Relaxed structures: SnTe

In SnTe, one Sn atom in 16 was replaced by Nb, Hf or Ta. All runs used one cell of 32 atoms, in which the atoms and the lattice relaxed.

Nb substituting for Sn in SnTe (Fm-3m), 1 in 16, spin-polarized, relaxed in r2SCAN:
{"group": "Im-3m", "cell": {"a": 12.675}, "sites": [["Nb", "2a", 0, 0, 0], ["Sn", "6b", 0, 0, 0.5], ["Sn", "24h", 0, 0.2492, 0.2492], ["Te", "8c", 0.25, 0.25, 0.25], ["Te", "12d", 0, 0.25, 0.5], ["Te", "12e", 0, 0, 0.2367]]}

Nb substituting for Sn in SnTe (Fm-3m), 1 in 16, spin-polarized, relaxed in PBEsol:
{"group": "Im-3m", "cell": {"a": 12.507}, "sites": [["Nb", "2a", 0, 0, 0], ["Sn", "6b", 0, 0, 0.5], ["Sn", "24h", 0, 0.2494, 0.2494], ["Te", "8c", 0.25, 0.25, 0.25], ["Te", "12d", 0, 0.25, 0.5], ["Te", "12e", 0, 0, 0.2328]]}

Nb substituting for Sn in SnTe (Fm-3m), 1 in 16, spin-polarized, relaxed in r2SCAN+rVV10:
{"group": "Im-3m", "cell": {"a": 12.595}, "sites": [["Nb", "2a", 0, 0, 0], ["Sn", "6b", 0, 0, 0.5], ["Sn", "24h", 0, 0.2493, 0.2493], ["Te", "8c", 0.25, 0.25, 0.25], ["Te", "12d", 0, 0.25, 0.5], ["Te", "12e", 0, 0, 0.2369]]}

Hf substituting for Sn in SnTe (Fm-3m), 1 in 16, relaxed in r2SCAN:
{"group": "Im-3m", "cell": {"a": 12.703}, "sites": [["Hf", "2a", 0, 0, 0], ["Sn", "6b", 0, 0, 0.5], ["Sn", "24h", 0, 0.2503, 0.2503], ["Te", "8c", 0.25, 0.25, 0.25], ["Te", "12d", 0, 0.25, 0.5], ["Te", "12e", 0, 0, 0.2324]]}

Hf substituting for Sn in SnTe (Fm-3m), 1 in 16, relaxed in PBEsol:
{"group": "Im-3m", "cell": {"a": 12.542}, "sites": [["Hf", "2a", 0, 0, 0], ["Sn", "6b", 0, 0, 0.5], ["Sn", "24h", 0, 0.2502, 0.2502], ["Te", "8c", 0.25, 0.25, 0.25], ["Te", "12d", 0, 0.25, 0.5], ["Te", "12e", 0, 0, 0.2333]]}

Hf substituting for Sn in SnTe (Fm-3m), 1 in 16, relaxed in r2SCAN+rVV10:
{"group": "Im-3m", "cell": {"a": 12.623}, "sites": [["Hf", "2a", 0, 0, 0], ["Sn", "6b", 0, 0, 0.5], ["Sn", "24h", 0, 0.2503, 0.2503], ["Te", "8c", 0.25, 0.25, 0.25], ["Te", "12d", 0, 0.25, 0.5], ["Te", "12e", 0, 0, 0.2333]]}

Ta substituting for Sn in SnTe (Fm-3m), 1 in 16, spin-polarized, relaxed in r2SCAN:
{"group": "Im-3m", "cell": {"a": 12.663}, "sites": [["Sn", "6b", 0, 0, 0.5], ["Sn", "24h", 0, 0.2493, 0.2493], ["Ta", "2a", 0, 0, 0], ["Te", "8c", 0.25, 0.25, 0.25], ["Te", "12d", 0, 0.25, 0.5], ["Te", "12e", 0, 0, 0.2321]]}

Ta substituting for Sn in SnTe (Fm-3m), 1 in 16, spin-polarized, relaxed in PBEsol:
{"group": "Im-3m", "cell": {"a": 12.505}, "sites": [["Sn", "6b", 0, 0, 0.5], ["Sn", "24h", 0, 0.2496, 0.2496], ["Ta", "2a", 0, 0, 0], ["Te", "8c", 0.25, 0.25, 0.25], ["Te", "12d", 0, 0.25, 0.5], ["Te", "12e", 0, 0, 0.229]]}

Ta substituting for Sn in SnTe (Fm-3m), 1 in 16, spin-polarized, relaxed in r2SCAN+rVV10:
{"group": "Im-3m", "cell": {"a": 12.583}, "sites": [["Sn", "6b", 0, 0, 0.5], ["Sn", "24h", 0, 0.2493, 0.2493], ["Ta", "2a", 0, 0, 0], ["Te", "8c", 0.25, 0.25, 0.25], ["Te", "12d", 0, 0.25, 0.5], ["Te", "12e", 0, 0, 0.2326]]}
